Relaxed structures: GaAl4P5

The amount of Se in GaAl4P5 was varied, by putting it in place of one P atom (next to 4 Al) in cells of 30 and 10 atoms. In each cell the atoms and the lattice relaxed.

Se substituting for P (next to 4 Al) in GaAl4P5 (I-4), 6.67% Se, relaxed in PBE (VASP):
{"group": "I-4", "cell": {"a": 8.699, "c": 16.612}, "sites": [["Al", "8g", 0.0991, 0.1998, 0.9164], ["Al", "8g", 0.0994, 0.1993, 0.2494], ["Al", "8g", 0.1062, 0.2125, 0.589], ["Ga", "2d", 0, 0.5, 0.75], ["Ga", "4f", 0, 0.5, 0.0832], ["P", "4e", 0, 0, 0.1664], ["P", "8g", 0.0991, 0.6989, 0.3326], ["P", "8g", 0.0994, 0.7011, 0.0005], ["P", "8g", 0.1021, 0.7, 0.6671], ["Se", "2b", 0, 0, 0.5]]}

Se substituting for P (next to 4 Al) in GaAl4P5 (I-4), 20% Se, relaxed in PBE (VASP):
{"group": "I-4", "cell": {"a": 8.76, "c": 5.542}, "sites": [["Al", "8g", 0.1061, 0.7123, 0.514], ["Ga", "2a", 0, 0, 0], ["P", "8g", 0.0995, 0.2, 0.7509], ["Se", "2c", 0, 0.5, 0.25]]}
